InGa2Al3P6 (P31m)

This crystal was built from GaAlN2 (P3m1; itself made from AlN by substitution) by replacing 33.3% of the Ga by In in an ordered pattern, then replacing N by P.

We optimised the atoms and lattice with plane-wave r2SCAN in our DFT code, keeping the symmetry. We then ran the hybrid HSE06@PBE (GPAW) on the result. For comparison we relaxed it with the machine-learned potential MACE-MPA-0.

Computing times, on virtual CPUs of a shared Intel Xeon (Granite Rapids) server
Method | k-points | One run
r2SCAN (our DFT code) | 4×4×4 | 66 s on 1 CPU
r2SCAN (VASP) | 4×4×4 | not given
r2SCAN+D3(BJ) (our DFT code) | 4×4×4 | 27 s on 1 CPU
HSE06@PBE (GPAW) | 2×3×3 | not given
MACE-MPA-0 | n/a | under 1 s on 1 CPU
One run is the wall time to compute the 12-atom cell from scratch, at fixed geometry with those k-points, plus any analysis of its bands, orbitals and charges, which differs between methods.

The HSE06@PBE k-mesh misses a band edge, which was reached by a step of 0.49 eV along the r2SCAN bands. The formation energy's elemental references include orthorhombic P.

data_InGa2Al3P6
_symmetry_space_group_name_H-M 'P31m'
_symmetry_Int_Tables_number 157
_cell_length_a 6.768
_cell_length_b 6.768
_cell_length_c 6.422
_cell_angle_alpha 90
_cell_angle_beta 90
_cell_angle_gamma 120
loop_
_atom_site_label
_atom_site_fract_x
_atom_site_fract_y
_atom_site_fract_z
P1 0 0.3533 0.1281
P2 0 0 0.5993
P3 0.3333 0.6667 0.6262
Al1 0 0.3385 0.4981
In1 0 0 0.9964
Ga1 0.3333 0.6667 0.9966

Band gap (eV): r2SCAN gives 1.86, HSE06@PBE gives 2.27
Formation energy (eV/atom): r2SCAN gives −0.600, MACE-MPA-0 gives −0.482
Volume per atom (Å³): r2SCAN gives 21.23, MACE-MPA-0 gives 21.76
Bulk modulus (GPa): r2SCAN gives 86, MACE-MPA-0 gives 86

In r2SCAN the gap is indirect; the valence edge is mainly P p.

At 0 K, r2SCAN finds no imaginary vibration at the zone centre.